Relaxed structures from a DFT study of interstitial C in MgF2 (P42/mnm)

They can include metastable forms and reference structures, such as a clean host or a free molecule. Learned potentials proposed many of the starting structures, and made any amorphous part.

A periodic cell (CF128Mg64, charge +4), relaxed in r2SCAN:
193
Lattice="-9.2388 -9.2388 0 9.2388 -9.2388 0 0 -9.2388 12.1788" pbc="T T T"
F 3.176 -15.257 0.006
Mg -0.043 -13.919 0.021
Mg 4.584 -13.884 0.029
Mg 4.573 -9.272 0.012
Mg 4.627 -4.709 0.037
Mg -0.152 -18.336 0.115
F 5.987 -12.504 0.121
Mg -4.549 -9.207 0.067
F 6.019 -7.924 0.065
F -6.026 -10.502 0.156
F -3.744 -14.797 1.543
F 0.87 -14.839 1.498
F -0.923 -12.981 1.504
F 3.664 -12.967 1.519
F -5.581 -12.931 1.453
Mg -2.32 -11.579 1.497
Mg 2.272 -11.58 1.477
F -3.705 -10.17 1.539
F 0.88 -10.187 1.46
F 5.528 -10.17 1.506
F -8.412 -10.136 1.484
F -5.512 -8.297 1.528
F -0.92 -8.323 1.468
F 3.684 -8.338 1.504
Mg -2.301 -6.909 1.494
Mg 2.28 -6.945 1.496
F -3.746 -5.557 1.517
F 0.923 -5.487 1.476
F -0.859 -3.647 1.469
F -0.958 -17.529 1.62
Mg -2.358 -16.16 1.591
Mg 2.3 -16.195 1.551
Mg -6.991 -11.522 1.589
Mg 6.932 -11.545 1.582
F 1.388 -17.11 3.048
Mg -4.664 -13.854 3.033
Mg -0.01 -13.875 3.042
Mg 4.575 -13.853 3.032
F -3.23 -12.487 3.009
F 1.363 -12.466 3.013
F -1.395 -10.655 3.005
F 3.172 -10.629 2.998
Mg -0.016 -9.252 2.961
Mg 4.6 -9.245 3.019
F 1.377 -7.863 3.018
F -3.232 -7.848 2.992
F -1.419 -5.987 2.997
F 3.172 -6.01 3.014
Mg -0.012 -4.626 3.021
Mg -0.014 -18.489 3.108
F -3.239 -17.088 3.078
F 3.179 -15.253 3.055
F -1.419 -15.235 3.07
F -7.872 -12.464 3.058
F 6.005 -12.482 3.055
F -6.058 -10.632 3.071
F 7.836 -10.643 3.064
Mg -4.629 -9.248 3.052
F -0.959 -8.287 4.447
F -3.748 -14.796 4.549
F 5.496 -14.79 4.525
F -5.572 -12.965 4.548
Mg -2.305 -11.554 4.485
Mg 2.246 -11.521 4.482
F 5.522 -10.169 4.533
F 3.709 -8.305 4.548
Mg 2.29 -6.953 4.518
Mg -2.357 -6.914 4.478
F 0.883 -19.424 4.608
F -0.919 -17.56 4.6
F 3.693 -17.579 4.566
Mg -2.306 -16.152 4.575
Mg 2.287 -16.187 4.571
F 0.922 -14.738 4.588
F 8.312 -12.971 4.559
F -0.868 -12.902 4.593
F 3.654 -12.932 4.608
Mg -6.961 -11.577 4.593
Mg 6.912 -11.57 4.57
F -3.702 -10.173 4.565
F 0.83 -10.13 4.589
F 0.864 -5.591 4.568
F -3.25 -12.51 5.947
F 3.21 -10.522 5.94
Mg -4.558 -18.452 6.01
Mg -4.657 -13.887 6.038
Mg 4.625 -13.939 6.029
Mg -0.156 -9.093 5.954
F -3.215 -7.923 6.002
Mg -0.049 -4.67 6.042
F -1.449 -19.888 6.104
Mg -0.026 -18.494 6.109
F -3.214 -17.081 6.083
F 1.366 -17.075 6.109
F -6.07 -15.253 6.061
F 3.195 -15.275 6.094
F -1.395 -15.23 6.128
Mg 0.021 -13.842 6.084
F -7.837 -12.567 6.139
F 5.987 -12.507 6.086
F -6.029 -10.674 6.095
Mg -4.658 -9.274 6.056
F -1.435 -6.084 6.079
F 1.423 -12.33 6.227
F -1.383 -10.623 6.171
F 1.403 -7.915 6.154
Mg -2.481 -11.678 7.439
Mg 2.784 -11.582 7.386
Mg 6.779 -16.255 7.51
F -0.916 -22.231 7.568
Mg -2.333 -20.829 7.589
Mg 2.313 -20.8 7.602
F -3.837 -19.524 7.592
F 0.883 -19.436 7.619
F -5.476 -17.639 7.594
F -0.942 -17.593 7.621
F 3.725 -17.585 7.593
Mg -6.765 -16.194 7.569
Mg -2.344 -16.211 7.585
Mg 2.297 -16.194 7.605
F -3.72 -14.765 7.592
F 5.515 -14.85 7.555
F 3.777 -13.089 7.647
F -5.477 -12.934 7.601
F -0.947 -12.918 7.645
F -3.666 -10.161 7.623
F -0.858 -8.239 7.645
F 0.94 -14.662 7.668
F -8.489 -15.055 7.804
F 0.894 -10.178 8.019
Mg -0.053 -22.931 9.125
F -3.192 -21.804 9.122
F 1.442 -21.759 9.123
F -1.456 -19.923 9.128
F 3.217 -19.9 9.124
Mg -4.565 -18.511 9.124
Mg -0.027 -18.509 9.124
Mg 4.574 -18.499 9.123
F -7.568 -17.198 9.126
F -3.235 -17.132 9.13
F 1.358 -17.071 9.121
F 6.03 -17.132 9.123
F -1.511 -15.328 9.121
F 3.239 -15.319 9.122
F 7.743 -15.282 9.127
F -5.988 -15.249 9.126
Mg -0.187 -14.043 9.122
Mg 4.708 -14.021 9.121
Mg -4.6 -13.848 9.122
F -3.147 -12.397 9.122
F 0.923 -12.023 9.121
C 0.429 -10.758 9.125
F 3.157 -10.778 9.122
F -0.89 -10.716 9.122
Mg -0.041 -7.268 9.124
F 0.891 -10.179 10.227
F 0.751 -24.293 10.457
F 3.763 -22.173 10.646
Mg 2.311 -20.801 10.646
F 0.882 -19.436 10.629
F 5.565 -19.4 10.624
F -0.94 -17.591 10.626
F 8.383 -17.478 10.604
Mg 2.294 -16.195 10.639
F 0.94 -14.662 10.576
F 3.777 -13.1 10.599
F -0.945 -12.913 10.6
F -0.916 -22.235 10.681
Mg -2.334 -20.838 10.658
F -3.87 -19.555 10.663
F -5.473 -17.642 10.659
F 3.722 -17.585 10.651
Mg 6.779 -16.259 10.738
Mg -6.763 -16.197 10.68
Mg -2.336 -16.204 10.663
F 5.514 -14.855 10.688
F -3.715 -14.76 10.654
Mg -2.484 -11.675 10.805
Mg 2.842 -11.56 10.875
F 1.447 -12.317 12.006
F 1.404 -21.811 12.108
F -1.453 -19.891 12.139
Mg -0.027 -18.496 12.139
F -7.826 -17.164 12.095
F 1.361 -17.073 12.137
F -1.388 -15.221 12.121
F -1.39 -10.617 12.073
F -1.436 -24.568 12.17
F -3.25 -21.755 12.16
F 3.204 -19.912 12.155
F -3.203 -17.081 12.162
F 3.193 -15.277 12.151
Mg 0.03 -13.826 12.156

A periodic cell (CF52Mg26, charge -2), relaxed in r2SCAN:
79
Lattice="9.2388 0 -3.0447 0 4.6194 -9.1341 4.6194 9.2388 0" pbc="T T T"
F 10.121 8.296 -10.69
F 8.39 10.195 -10.656
Mg 11.642 11.537 -10.655
F 8.43 5.547 -10.625
Mg 6.988 6.926 -10.606
F 10.16 12.904 -10.622
F 6.098 5.952 -9.153
F 3.052 7.941 -9.214
Mg 4.578 9.218 -9.185
Mg 9.33 9.261 -9.156
F 6.058 10.556 -9.16
F 10.817 10.566 -9.215
F 7.789 12.509 -9.15
Mg 0.045 4.603 -9.1
Mg 4.632 4.599 -9.106
Mg 9.325 4.562 -9.113
F 1.434 6 -9.138
F 10.678 6.02 -9.13
F 7.842 7.918 -9.139
F 12.482 12.469 -9.127
F 5.148 7.958 -7.86
F 8.76 10.51 -7.823
F 8.31 5.496 -7.69
F 5.556 3.703 -7.594
F 3.723 5.533 -7.606
Mg 2.342 6.949 -7.628
Mg 11.551 6.986 -7.587
Mg 6.891 7.071 -7.587
F 10.167 8.377 -7.623
F 3.798 10.145 -7.645
F 12.957 10.125 -7.583
Mg 11.567 11.508 -7.617
F 5.566 12.903 -7.632
Mg 6.977 11.265 -7.521
F 8.214 7.498 -6.186
F 3.225 3.207 -6.08
F 7.82 3.238 -6.076
Mg 4.631 4.629 -6.081
Mg 9.166 4.701 -6.095
F 6.032 6.049 -6.078
F 10.638 6.022 -6.078
F 3.162 7.878 -6.103
Mg 4.785 9.073 -6.094
C 6.968 9.196 -6.087
Mg 9.117 9.403 -6.065
F 10.719 10.617 -6.052
F 12.301 7.929 -5.99
F 5.71 10.943 -5.976
Mg 2.365 2.22 -4.562
F 5.535 3.724 -4.553
F 10.064 3.705 -4.583
F 3.703 5.553 -4.567
Mg 6.911 7.235 -4.645
F 8.379 0.961 -4.511
Mg 6.921 2.312 -4.531
F 0.945 3.752 -4.48
F 8.311 5.579 -4.52
Mg 11.476 6.957 -4.55
F 10.091 8.356 -4.511
F 5.124 7.998 -4.333
F 8.709 10.54 -4.306
Mg 9.216 4.649 -3.056
Mg 4.631 4.663 -3.054
F 1.422 1.339 -3.025
F 3.16 3.314 -3.002
F 7.825 3.253 -3.017
F 6.089 5.993 -3.013
F 10.671 6.005 -3.03
F 7.826 7.938 -2.994
F 12.449 7.868 -3.041
Mg 4.545 9.24 -3.003
Mg 9.294 9.282 -2.98
F 6.198 1.323 -2.948
Mg 2.268 2.33 -1.55
F 5.504 3.671 -1.557
F 3.756 0.972 -1.469
F 3.722 5.599 -1.538
Mg 6.94 6.938 -1.514
F 5.488 8.301 -1.502

A periodic cell (CF52Mg26, charge -2), relaxed in r2SCAN:
79
Lattice="9.2388 0 -3.0447 0 4.6194 -9.1341 4.6194 9.2388 0" pbc="T T T"
F 6.296 4.787 -10.689
Mg 6.843 6.715 -10.675
F 8.283 10.013 -10.657
Mg 11.449 11.468 -10.659
F 8.601 5.784 -10.616
F 10.169 8.264 -10.643
F 9.569 12.243 -10.64
Mg 4.758 4.557 -9.241
Mg 9.214 4.588 -9.188
F 1.519 6.056 -9.169
F 6.044 10.673 -9.151
Mg 0.148 4.696 -9.122
F 10.698 6.003 -9.088
F 3.28 7.828 -9.143
F 7.813 7.809 -9.133
Mg 4.66 9.247 -9.132
Mg 9.225 9.157 -9.142
F 10.679 10.496 -9.059
F 12.466 12.41 -9.021
F 7.82 12.505 -9.019
F 5.84 6.215 -8.922
F 5.565 3.685 -7.642
F 3.72 5.488 -7.615
F 8.335 5.534 -7.628
Mg 2.355 6.895 -7.606
Mg 6.95 6.974 -7.589
F 10.131 8.279 -7.596
F 5.605 8.427 -7.562
F 3.682 10.037 -7.582
F 8.322 10.112 -7.62
F 12.982 10.125 -7.571
Mg 6.938 11.548 -7.595
Mg 11.566 11.496 -7.607
F 1.125 3.824 -7.511
F 3.316 3.156 -6.062
F 7.842 3.247 -6.147
Mg 4.637 4.622 -6.135
Mg 9.265 4.606 -6.12
F 6.02 6.04 -6.098
F 10.66 5.984 -6.1
F 3.256 7.811 -6.084
F 7.859 7.818 -6.086
Mg 4.622 9.248 -6.065
Mg 9.237 9.238 -6.078
F 10.65 10.627 -6.11
F 6.015 10.662 -6.079
F 8.469 1.078 -4.642
Mg 2.354 2.293 -4.568
Mg 6.978 2.35 -4.627
F 10.135 3.621 -4.624
F 0.95 3.707 -4.582
F 5.62 3.808 -4.638
F 3.748 5.506 -4.572
F 8.304 5.462 -4.594
Mg 2.334 6.901 -4.562
Mg 6.931 6.907 -4.576
F 5.537 8.313 -4.582
F 10.1 8.276 -4.623
F 8.311 10.104 -4.589
Mg 11.561 6.907 -4.546
F 5.843 1.594 -3.314
F 7.817 7.877 -3.174
F 1.454 1.396 -3.077
F 3.275 3.222 -3.068
Mg 9.21 4.498 -3.058
Mg 4.706 4.604 -3.054
F 10.606 5.775 -3.127
F 3.253 7.817 -3.127
F 7.801 3.173 -3.041
F 6.072 6.03 -3.018
C 12.519 7.904 -2.958
Mg 9.403 9.145 -2.99
Mg 4.66 9.2 -2.999
F 3.755 0.863 -1.559
Mg 2.388 2.296 -1.555
F 3.755 5.475 -1.557
F 5.739 8.412 -1.565
F 5.559 3.67 -1.522
Mg 7.12 6.996 -1.522

A periodic cell (CF52Mg26, charge -4), relaxed in r2SCAN:
79
Lattice="9.2388 0 -3.0447 0 4.6194 -9.1341 4.6194 9.2388 0" pbc="T T T"
F 10.113 12.803 -10.89
F 8.4 5.561 -10.664
F 10.161 8.293 -10.662
F 8.305 10.084 -10.701
Mg 6.986 6.93 -10.643
Mg 12.051 11.607 -10.452
F 7.991 12.428 -9.258
F 1.321 6.177 -9.237
F 5.954 6.151 -9.152
F 3.312 7.659 -9.212
Mg 4.605 9.148 -9.174
Mg 9.343 9.314 -9.15
F 5.952 10.636 -9.181
F 10.741 10.68 -9.186
F 7.008 3.907 -9.14
Mg 4.935 4.37 -9.139
Mg 9.334 4.411 -9.109
F 10.625 6.049 -9.124
F 7.868 7.856 -9.126
F 1.306 4.079 -7.894
F 3.346 9.759 -7.903
F 8.382 10.276 -7.832
Mg 11.991 11.607 -7.799
F 3.759 5.482 -7.627
F 8.336 5.534 -7.59
Mg 2.351 6.857 -7.639
Mg 6.92 6.924 -7.608
Mg 11.488 6.981 -7.575
F 5.502 8.313 -7.626
F 10.083 8.361 -7.593
F 5.477 3.578 -7.393
Mg 6.458 11.473 -7.406
F 12.524 9.757 -7.32
Mg 4.503 4.531 -6.072
F 5.975 5.991 -6.089
F 7.889 7.698 -6.066
F 3.214 7.794 -6.092
Mg 4.492 9.425 -6.106
Mg 8.907 9.482 -6.083
F 6.853 9.941 -6.091
C 4.608 11.538 -6.078
F 3.104 3.17 -6.037
F 7.892 3.21 -6.03
Mg 9.236 4.697 -6.044
F 10.526 6.185 -6.004
F 10.473 10.665 -5.964
Mg 1.8 2.233 -4.767
Mg 6.859 2.287 -4.598
F 10.179 3.735 -4.57
F 3.681 5.551 -4.559
Mg 6.856 6.919 -4.574
F 5.443 8.291 -4.558
F 10.1 8.406 -4.595
F 12.899 10.117 -4.555
F 5.535 3.763 -4.516
F 8.238 5.48 -4.524
Mg 11.473 6.972 -4.488
F 1.254 4.082 -4.27
F 8.346 10.29 -4.327
F 7.866 3.188 -3.074
F 10.546 6.014 -3.139
F 7.773 7.833 -3.095
F 12.532 7.856 -3.07
F 1.31 1.371 -3.014
F 6.065 1.399 -2.989
Mg 4.568 4.638 -3.037
Mg 9.273 4.594 -3.046
F 5.976 6.042 -3.01
Mg 4.565 9.158 -3.022
Mg 9.229 9.235 -3.041
F 3.294 3.216 -2.944
F 3.284 7.667 -2.936
Mg 2.366 2.256 -1.595
F 5.603 3.748 -1.56
F 3.743 0.831 -1.491
F 3.662 5.491 -1.511
Mg 6.982 6.943 -1.482
F 5.559 8.348 -1.529
Mg 0.038 0.07 -0.018

A periodic cell (CF128Mg64, charge -3, atomic moments summing to 0.4 μB), relaxed in r2SCAN:
193
Lattice="-9.2388 -9.2388 0 9.2388 -9.2388 0 0 -9.2388 12.1788" pbc="T T T"
Mg 0.29 -14.042 0.01
F -3.228 -12.5 0.004
F 5.999 -12.408 0.001
F 1.315 -12.336 -0.001
F -1.314 -10.766 0.001
F -6.004 -10.688 0.002
F 7.839 -10.621 0.001
Mg 4.627 -9.216 0
Mg -4.698 -9.085 0.008
F 1.348 -7.822 0.006
F 6.022 -7.808 0.001
F -1.413 -6.025 0.004
F 3.213 -6.049 0
Mg -0.04 -4.639 0.005
Mg 4.607 -4.641 0
F 1.397 -3.235 -0.001
F 2.383 -14.615 0.094
Mg -2.676 -7.012 1.307
Mg 2.513 -16.153 1.418
F -0.922 -17.577 1.525
Mg -2.268 -16.141 1.523
F -3.71 -14.779 1.524
F -5.546 -12.988 1.524
F -0.894 -13.003 1.528
Mg -2.281 -11.58 1.503
Mg 6.909 -11.553 1.526
Mg -6.915 -11.542 1.526
Mg 2.278 -11.512 1.501
F -8.338 -10.172 1.529
F -3.721 -10.197 1.548
F 0.889 -10.091 1.529
F 5.537 -10.111 1.525
F 3.701 -8.32 1.525
Mg 2.265 -6.95 1.528
F 0.923 -5.512 1.527
F -0.904 -3.679 1.53
F 3.733 -12.868 1.557
F 0.746 -14.965 1.732
F -0.838 -8.183 1.71
F -5.855 -8.661 1.784
F -3.446 -5.227 1.764
Mg 0.025 -18.456 3.033
F -3.229 -17.074 3.04
Mg -4.626 -13.868 3.043
F -7.862 -12.473 3.048
F 1.384 -12.455 3.046
F 7.855 -10.614 3.049
Mg 4.615 -9.231 3.043
F 3.223 -6.027 3.045
Mg -0.031 -4.637 3.038
F 1.361 -17.067 3.117
F -1.477 -15.239 3.112
F 3.267 -15.241 3.052
Mg -0.033 -13.871 3.07
Mg 4.62 -13.771 3.067
F -3.217 -12.481 3.057
F 5.975 -12.311 3.124
F -5.965 -10.802 3.126
F -1.388 -10.657 3.05
F 3.203 -10.613 3.06
Mg -4.634 -9.319 3.066
Mg 0.008 -9.219 3.059
F -3.295 -7.85 3.05
F 1.445 -7.845 3.105
F -1.358 -6.007 3.14
Mg 2.317 -16.163 4.527
Mg -2.321 -6.924 4.508
F 0.909 -19.401 4.573
F -0.937 -17.585 4.573
F 3.692 -17.599 4.597
Mg -2.337 -16.188 4.589
F -3.731 -14.782 4.577
F 0.912 -14.752 4.607
F 5.531 -14.734 4.594
F -5.555 -12.998 4.589
F -0.922 -12.95 4.594
F 3.691 -12.928 4.603
F 8.337 -12.917 4.582
Mg -6.957 -11.594 4.586
Mg -2.302 -11.548 4.556
Mg 2.29 -11.549 4.554
Mg 6.954 -11.503 4.585
F -3.696 -10.162 4.599
F 0.911 -10.147 4.585
F 5.544 -10.104 4.586
F -0.925 -8.347 4.606
F 3.72 -8.317 4.574
Mg 2.323 -6.912 4.593
F 0.943 -5.499 4.58
F 1.378 -21.693 6.107
F -1.381 -19.871 6.106
Mg 0.012 -18.462 6.074
Mg 4.612 -18.472 6.085
F -3.236 -17.073 6.111
F 1.407 -17.065 6.085
F 6.001 -17.063 6.061
F -6.005 -15.269 6.118
F -1.41 -15.27 6.093
F 3.234 -15.262 6.068
Mg -4.616 -13.861 6.094
Mg -0.016 -13.873 6.105
Mg 4.631 -13.857 6.087
F 1.377 -12.464 6.073
F -3.222 -12.441 6.082
F 6.024 -12.441 6.099
F -6.02 -10.653 6.097
F 3.211 -10.655 6.08
F -1.381 -10.64 6.071
Mg 0.01 -9.225 6.101
Mg 4.605 -9.24 6.092
F 1.404 -7.831 6.095
F -1.407 -6.025 6.084
Mg -0.013 -4.631 6.08
F -0.914 -22.189 7.597
Mg -2.293 -20.787 7.625
Mg 2.298 -20.785 7.623
F -3.694 -19.408 7.577
F 0.918 -19.383 7.585
F -5.536 -17.603 7.583
F -0.916 -17.582 7.572
F 3.728 -17.552 7.602
Mg 6.914 -16.183 7.587
Mg 2.333 -16.146 7.591
F 5.517 -14.778 7.605
F -8.317 -14.748 7.575
F -3.694 -14.733 7.58
F 0.934 -14.749 7.605
F 3.691 -12.993 7.592
F -5.546 -12.931 7.58
F -0.913 -12.931 7.606
Mg 2.281 -11.594 7.594
Mg -2.285 -11.499 7.593
F 0.899 -10.179 7.598
F -3.687 -10.094 7.589
F -0.948 -8.359 7.6
Mg -6.921 -16.172 7.671
Mg -2.32 -16.171 7.655
F -7.891 -17.085 9.037
Mg -0.008 -23.118 9.123
F -3.207 -21.723 9.12
F 1.384 -21.676 9.128
F -1.387 -19.882 9.133
F 3.213 -19.852 9.122
Mg -4.625 -18.564 9.112
Mg 0.029 -18.463 9.11
Mg 4.623 -18.466 9.136
F -3.273 -17.093 9.127
F 1.473 -17.096 9.067
F 6.012 -17.067 9.134
F -1.364 -15.267 9.059
F 3.226 -15.261 9.14
F 7.793 -15.252 9.077
F -5.946 -15.245 9.126
Mg -0.03 -13.878 9.146
Mg 4.62 -13.865 9.136
Mg -4.607 -13.775 9.112
F 1.38 -12.481 9.13
F -3.28 -12.287 9.05
F 3.263 -10.79 9.053
F -1.381 -10.622 9.132
Mg 0.027 -9.22 9.142
F -5.813 -17.882 10.41
F -0.752 -17.368 10.444
F -3.377 -14.421 10.39
F 0.845 -24.144 10.477
F 3.717 -22.136 10.63
F -3.736 -19.466 10.624
F -0.902 -12.922 10.649
F 0.9 -10.178 10.649
F -0.892 -22.246 10.652
Mg -2.281 -20.824 10.678
Mg 2.277 -20.753 10.676
F 0.89 -19.332 10.651
F 5.542 -19.346 10.656
F 3.706 -17.556 10.655
F 8.313 -17.583 10.653
Mg 2.264 -16.194 10.656
Mg 6.969 -16.147 10.652
F 0.92 -14.756 10.654
F 5.534 -14.776 10.655
F 3.698 -12.984 10.654
Mg -2.329 -11.555 10.653
Mg 2.327 -11.542 10.653
Mg -2.532 -16.182 10.771
Mg -6.553 -16.086 10.874
F -2.366 -17.727 12.099
F -1.352 -24.513 12.173
F 3.224 -19.835 12.175
Mg -9.202 -18.456 12.173
Mg -0.298 -18.289 12.171
F -7.826 -17.07 12.177
C -4.614 -16.17 12.172
Mg -4.546 -14.014 12.166

A periodic cell (CF128Mg64, charge -3, atomic moments summing to 0.4 μB), relaxed in r2SCAN:
193
Lattice="-9.2388 -9.2388 0 9.2388 -9.2388 0 0 -9.2388 12.1788" pbc="T T T"
Mg -0.016 -13.858 0
F -3.225 -12.458 0.003
Mg -4.6 -9.207 0.015
Mg 4.628 -4.626 -0.001
F -3.24 -3.276 0
Mg -0.01 -0.027 0.006
F 5.693 -10.067 1.323
F -1.103 -8.489 1.317
F -4.007 -5.817 1.27
F -0.633 -3.48 1.28
F -0.89 -17.557 1.517
Mg -2.33 -16.22 1.514
Mg 2.305 -16.148 1.521
F -3.692 -14.776 1.516
F 0.864 -14.774 1.52
F 3.647 -12.956 1.504
F -5.492 -12.947 1.518
F -0.933 -12.947 1.518
Mg -6.93 -11.57 1.52
Mg -2.289 -11.501 1.52
Mg 2.272 -11.512 1.541
F -8.288 -10.139 1.514
F -3.713 -10.14 1.525
F 0.853 -10.117 1.507
F 3.759 -8.353 1.503
F -5.553 -8.325 1.516
Mg 2.349 -6.958 1.538
F 1.017 -5.493 1.479
Mg -2.299 -6.774 1.583
Mg 6.844 -11.906 1.742
F -0.775 -6.782 2.901
Mg -0.016 -18.521 3.038
F -3.206 -17.135 3.037
F 1.381 -17.078 3.047
F -1.428 -15.269 3.044
F 3.166 -15.24 3.037
Mg -4.592 -13.856 3.042
Mg -0.03 -13.862 3.044
Mg 4.757 -13.93 3.046
F -7.792 -12.481 3.036
F 1.346 -12.454 3.041
F -3.194 -12.446 3.041
F 7.839 -10.653 3.038
F -5.998 -10.639 3.042
F -1.413 -10.583 3.049
F 3.078 -10.539 3.041
Mg -0.174 -8.953 3.03
F 1.509 -7.909 3.042
F -3.216 -7.805 3.037
F 3.274 -6.025 3.046
C 6.903 -13.798 3.118
F 5.354 -11.567 3.117
Mg 4.822 -9.556 3.056
Mg -4.603 -9.189 3.054
Mg -0.172 -4.558 3.056
Mg -2.244 -6.5 4.332
Mg 6.92 -11.786 4.449
Mg 2.271 -11.51 4.545
Mg 2.35 -6.962 4.547
F 0.941 -19.383 4.57
F -0.901 -17.565 4.565
F 3.672 -17.573 4.576
Mg -2.335 -16.218 4.567
Mg 2.314 -16.144 4.572
F -3.686 -14.766 4.568
F 0.871 -14.77 4.562
F 3.624 -12.975 4.587
F -5.485 -12.942 4.562
F -0.928 -12.937 4.569
Mg -6.94 -11.578 4.566
Mg -2.292 -11.498 4.571
F -3.723 -10.151 4.564
F 0.846 -10.119 4.575
F 3.764 -8.358 4.584
F 0.964 -5.529 4.588
F -1.027 -8.35 4.716
F 5.182 -15.081 4.827
F 8.7 -12.608 4.836
F 5.742 -9.989 4.793
Mg -4.601 -18.45 6.118
Mg -0.019 -18.512 6.072
Mg 4.632 -18.451 6.082
F 1.366 -17.091 6.089
F -5.978 -15.27 6.101
F -1.396 -15.253 6.081
F 7.848 -15.183 6.092
Mg -9.152 -13.852 6.109
Mg -4.603 -13.852 6.087
Mg -0.007 -13.851 6.084
Mg 4.524 -13.862 6.109
F -3.209 -12.454 6.087
F 5.993 -12.511 6.098
F 1.372 -12.438 6.099
F -1.403 -10.659 6.142
F -6.003 -10.626 6.083
F 3.223 -10.631 6.089
Mg -0.028 -9.219 6.094
F 1.426 -7.845 6.097
F -1.402 -19.85 6.17
F 6.012 -17.144 6.204
F -3.238 -16.999 6.159
F 3.047 -15.201 6.174
F -7.653 -12.539 6.173
Mg 6.921 -16.153 7.548
F -0.884 -22.183 7.639
Mg -2.317 -20.803 7.567
Mg 2.36 -20.767 7.627
F 0.933 -19.39 7.611
F -5.526 -17.565 7.643
F -0.896 -17.551 7.613
F 3.664 -17.584 7.622
Mg -6.918 -16.174 7.604
Mg 2.255 -16.194 7.629
Mg -2.284 -16.142 7.63
F -8.306 -14.785 7.645
F 0.861 -14.775 7.631
F 5.492 -14.767 7.636
F -3.684 -14.742 7.621
F -5.467 -12.923 7.636
F -0.921 -12.947 7.611
F 3.68 -12.931 7.649
Mg -2.325 -11.549 7.636
Mg 2.307 -11.522 7.596
F -3.748 -10.188 7.626
F 0.913 -10.133 7.619
F -0.885 -8.301 7.649
F -3.715 -19.387 7.663
Mg -0.005 -23.093 9.127
F -3.226 -21.708 9.115
F 1.413 -21.699 9.14
F -1.406 -19.899 9.129
Mg -0.018 -18.498 9.111
Mg 4.627 -18.466 9.12
F -7.83 -17.085 9.122
F -3.213 -17.055 9.138
F 1.379 -17.093 9.149
F 6.02 -17.069 9.126
F -6.022 -15.253 9.13
F 3.206 -15.272 9.14
F -1.398 -15.239 9.15
F 7.827 -15.243 9.106
Mg -4.604 -13.858 9.141
Mg 4.614 -13.872 9.129
Mg -0.001 -13.834 9.132
F 1.408 -12.435 9.122
F -1.398 -10.638 9.14
F 3.235 -10.619 9.12
Mg -0.004 -9.239 9.142
F 3.218 -19.864 9.151
Mg -4.6 -18.459 9.152
F -3.199 -12.467 9.164
F 0.864 -24.023 10.637
F -0.93 -22.208 10.646
F 3.688 -22.173 10.626
Mg -2.333 -20.81 10.632
F 0.908 -19.389 10.625
F 5.514 -19.397 10.615
F -0.909 -17.571 10.607
F 3.699 -17.575 10.635
F 8.359 -17.533 10.645
Mg -6.966 -16.181 10.643
Mg 6.946 -16.156 10.627
F -3.732 -14.77 10.635
F 0.939 -14.775 10.61
F 5.543 -14.754 10.646
F -0.88 -12.948 10.63
F 3.744 -12.94 10.637
Mg 2.357 -11.518 10.638
F 0.956 -10.123 10.64
Mg 2.305 -20.778 10.664
F -3.718 -19.396 10.657
F -5.539 -17.559 10.659
Mg -2.302 -16.151 10.687
Mg 2.309 -16.187 10.665
Mg -2.301 -11.553 10.719
F 3.065 -24.434 12.111
F -1.386 -19.947 12.112
Mg -0.013 -18.505 12.146
F -3.205 -17.098 12.119
F 6.01 -17.028 12.113
F 1.538 -12.486 12.1
F -1.366 -10.603 12.082
F -1.406 -24.495 12.177
Mg 4.539 -23.096 12.164
F 1.36 -21.678 12.168
F -5.982 -19.864 12.178
F 3.2 -19.869 12.172
Mg 4.637 -18.47 12.161
F -7.852 -17.09 12.178
F 1.391 -17.081 12.172
F 3.251 -15.278 12.158
F -1.368 -15.22 12.164
Mg 0.097 -13.859 12.152
